Relaxed structures: Cs2TcBr4I2

One point defect at a time was put into Cs2TcBr4I2: Tc vacancy; I vacancy; Cs vacancy. The perfect cell has 36 atoms. Its lattice was held, and the atoms relaxed.

A neutral Tc vacancy in Cs2TcBr4I2 (I4/mmm), 36-atom cell, relaxed in r2SCAN:
{"group": "C2/m", "cell": {"a": 23.847, "b": 11.237, "c": 11.237, "beta": 118.11}, "sites": [["Br", "4g", 0, 0.2245, 0], ["Br", "4h", 0, 0.2107, 0.5], ["Br", "4i", 0.0025, 0, 0.2255], ["Br", "4i", 0.0628, 0.5, 0.4324], ["Br", "4i", 0.2365, 0.5, 0.4488], ["Br", "4i", 0.2365, 0.5, 0.991], ["Br", "8j", 0.2371, 0.2766, 0.224], ["Cs", "8j", 0.1157, 0.2357, 0.8649], ["Cs", "8j", 0.1292, 0.2296, 0.3898], ["I", "4i", 0.1051, 0.5, 0.0939], ["I", "4i", 0.1294, 0, 0.128], ["I", "4i", 0.1386, 0, 0.6538], ["I", "4i", 0.1408, 0.5, 0.688], ["Tc", "2a", 0, 0, 0], ["Tc", "4i", 0.2332, 0.5, 0.2203]]}

A neutral Tc vacancy in Cs2TcBr4I2 (I4/mmm), 36-atom cell, relaxed in PBEsol:
{"group": "C2/m", "cell": {"a": 23.179, "b": 10.992, "c": 10.992, "beta": 118.31}, "sites": [["Br", "4g", 0, 0.2277, 0], ["Br", "4h", 0, 0.2066, 0.5], ["Br", "4i", 0.0028, 0, 0.229], ["Br", "4i", 0.06, 0.5, 0.4253], ["Br", "4i", 0.2361, 0.5, 0.4492], ["Br", "4i", 0.2375, 0.5, 0.99], ["Br", "8j", 0.2368, 0.2732, 0.2233], ["Cs", "8j", 0.115, 0.2368, 0.8648], ["Cs", "8j", 0.1296, 0.23, 0.391], ["I", "4i", 0.1016, 0.5, 0.0892], ["I", "4i", 0.1317, 0, 0.1303], ["I", "4i", 0.1368, 0, 0.6534], ["I", "4i", 0.1409, 0.5, 0.6896], ["Tc", "2a", 0, 0, 0], ["Tc", "4i", 0.232, 0.5, 0.2173]]}

A neutral I vacancy in Cs2TcBr4I2 (I4/mmm), 36-atom cell, relaxed in r2SCAN:
{"group": "I4mm", "cell": {"a": 11.237, "c": 21.033}, "sites": [["Br", "8d", 0, 0.2171, 0.0015], ["Br", "8d", 0, 0.2245, 0.5021], ["Br", "8d", 0, 0.2748, 0.7478], ["Br", "8d", 0, 0.2751, 0.2464], ["Cs", "8c", 0.2444, 0.2444, 0.3735], ["Cs", "8c", 0.2458, 0.2458, 0.6247], ["I", "2a", 0, 0, 0.1443], ["I", "2a", 0, 0, 0.3736], ["I", "2a", 0, 0, 0.633], ["I", "4b", 0, 0.5, 0.1154], ["I", "4b", 0, 0.5, 0.3751], ["Tc", "2a", 0, 0, 0.0249], ["Tc", "2a", 0, 0, 0.5058], ["Tc", "4b", 0, 0.5, 0.2424]]}

A neutral I vacancy in Cs2TcBr4I2 (I4/mmm), 36-atom cell, relaxed in PBEsol:
{"group": "I4mm", "cell": {"a": 10.992, "c": 20.407}, "sites": [["Br", "8d", 0, 0.2202, 0.0029], ["Br", "8d", 0, 0.2271, 0.5043], ["Br", "8d", 0, 0.2725, 0.7461], ["Br", "8d", 0, 0.2726, 0.245], ["Cs", "8c", 0.2438, 0.2438, 0.3737], ["Cs", "8c", 0.247, 0.247, 0.6247], ["I", "2a", 0, 0, 0.1481], ["I", "2a", 0, 0, 0.3747], ["I", "2a", 0, 0, 0.6395], ["I", "4b", 0, 0.5, 0.1097], ["I", "4b", 0, 0.5, 0.3747], ["Tc", "2a", 0, 0, 0.026], ["Tc", "2a", 0, 0, 0.5112], ["Tc", "4b", 0, 0.5, 0.2382]]}

A neutral Cs vacancy in Cs2TcBr4I2 (I4/mmm), 36-atom cell, relaxed in r2SCAN:
{"group": "I-42m", "cell": {"a": 11.237, "c": 21.033}, "sites": [["Br", "16j", 0.0168, 0.241, 0.3772], ["Br", "16j", 0.0364, 0.2583, 0.8833], ["Cs", "2a", 0, 0, 0], ["Cs", "4c", 0, 0.5, 0], ["Cs", "4d", 0, 0.5, 0.25], ["Cs", "4e", 0, 0, 0.2419], ["I", "8i", 0.2353, 0.2353, 0.5113], ["I", "8i", 0.2481, 0.2481, 0.2529], ["Tc", "8i", 0.2347, 0.2347, 0.3864]]}

A neutral Cs vacancy in Cs2TcBr4I2 (I4/mmm), 36-atom cell, relaxed in PBEsol:
{"group": "I-42m", "cell": {"a": 10.992, "c": 20.407}, "sites": [["Br", "16j", 0.0134, 0.2404, 0.3787], ["Br", "16j", 0.0342, 0.2582, 0.8839], ["Cs", "2a", 0, 0, 0], ["Cs", "4c", 0, 0.5, 0], ["Cs", "4d", 0, 0.5, 0.25], ["Cs", "4e", 0, 0, 0.2424], ["I", "8i", 0.2369, 0.2369, 0.5161], ["I", "8i", 0.2475, 0.2475, 0.2525], ["Tc", "8i", 0.2344, 0.2344, 0.389]]}
